Mg8SSe7 (P3m1)

Mg8SSe7 was derived from Cd8SSe7 (P3m1; itself made from CdSe by substitution) by replacing Cd by Mg.

Method
Structure relaxed by r2SCAN in the program VASP. Also run on that structure: the hybrid HSE06 (VASP). Relaxed separately: PBEsol (VASP) and the machine-learned potential SevenNet-0.

Computing times, on virtual CPUs of a shared Intel Xeon server
Method | k-points | One run
r2SCAN (VASP) | 8×8×1 | not given
r2SCAN (GPAW) | 8×8×1 | 30 min on 8 CPUs
PBEsol (VASP) | 8×8×1 | not given
SCAN (VASP) | 8×8×1 | not given
mBEEF (VASP) | 8×8×1 | not given
HSE06 (VASP) | 4×4×1 | not given
PBE0 (VASP) | 4×4×1 | not given
SevenNet-0 | n/a | under 1 s on 1 CPU
One run is the wall time to compute the 16-atom cell from scratch, at fixed geometry with those k-points, plus any analysis of its bands, orbitals and charges, which differs between methods.

The formation energy's elemental references include the S8 molecule.

Structure
The crystal is trigonal (P3m1). Its primitive cell in extended XYZ format, in Å:
16
Lattice="4.1911 0 0 -2.0955 3.6296 0 0 0 27.0471" pbc="T T T"
S 0 0 26.236
Se 0 0 5.854
Se 2.096 1.21 2.435
Se 0 0 12.692
Se 2.096 1.21 9.273
Se 0 0 19.528
Se 2.096 1.21 16.11
Se 2.096 1.21 22.946
Mg 0 0 3.275
Mg 2.096 1.21 6.696
Mg 0 0 10.115
Mg 2.096 1.21 13.533
Mg 0 0 16.95
Mg 2.096 1.21 20.369
Mg 0 0 23.792
Mg 2.096 1.21 26.906

Properties
Property | Method and value
Band gap (eV) | r2SCAN gives 3.40, HSE06 gives 3.73, PBEsol gives 2.59
Formation energy (eV/atom) | r2SCAN gives −1.494, PBEsol gives −1.242, SevenNet-0 gives −1.268
Volume per atom (Å³) | r2SCAN gives 25.71, PBEsol gives 25.67, SevenNet-0 gives 26.53
Bulk modulus (GPa) | SevenNet-0 gives 47
Harmonic-mean electron mass (m_e) | r2SCAN gives 0.226, PBEsol gives 0.196
Harmonic-mean hole mass (m_e) | PBEsol gives 0.69

In r2SCAN the gap is direct; the valence edge is mainly Se p; the conduction edge is mainly Se s and Mg s.

Stability
At 0 K, SevenNet-0 finds no imaginary vibration in a supercell of 64 atoms.